Relaxed structures: Zr2TiN3

In Zr2TiN3, one Ti atom in 4 was replaced by Fe, Nb or Mo. All runs used one cell of 24 atoms, in which the atoms and the lattice relaxed.

Fe substituting for Ti in Zr2TiN3 (P-3m1), 1 in 4, spin-polarized, relaxed in PBEsol (VASP):
{"group": "P-3m1", "cell": {"a": 6.324, "c": 7.627}, "sites": [["Fe", "1a", 0, 0, 0], ["N", "1b", 0, 0, 0.5], ["N", "2d", "1/3", "2/3", 0.1522], ["N", "3f", 0, 0.5, 0.5], ["N", "6i", 0.1712, 0.3424, 0.8451], ["Ti", "3e", 0, 0.5, 0], ["Zr", "2d", "1/3", "2/3", 0.668], ["Zr", "6i", 0.1656, 0.3312, 0.3214]]}

Nb substituting for Ti in Zr2TiN3 (P-3m1), 1 in 4, relaxed in PBEsol (VASP):
{"group": "P-3m1", "cell": {"a": 6.317, "c": 7.693}, "sites": [["N", "1b", 0, 0, 0.5], ["N", "2d", "1/3", "2/3", 0.1529], ["N", "3f", 0, 0.5, 0.5], ["N", "6i", 0.1699, 0.3398, 0.8461], ["Nb", "1a", 0, 0, 0], ["Ti", "3e", 0, 0.5, 0], ["Zr", "2d", "1/3", "2/3", 0.6739], ["Zr", "6i", 0.1664, 0.3327, 0.3253]]}

Mo substituting for Ti in Zr2TiN3 (P-3m1), 1 in 4, relaxed in PBEsol (VASP):
{"group": "P-3m1", "cell": {"a": 6.318, "c": 7.643}, "sites": [["Mo", "1a", 0, 0, 0], ["N", "1b", 0, 0, 0.5], ["N", "2d", "1/3", "2/3", 0.1521], ["N", "3f", 0, 0.5, 0.5], ["N", "6i", 0.171, 0.342, 0.8468], ["Ti", "3e", 0, 0.5, 0], ["Zr", "2d", "1/3", "2/3", 0.6717], ["Zr", "6i", 0.1656, 0.3313, 0.3225]]}
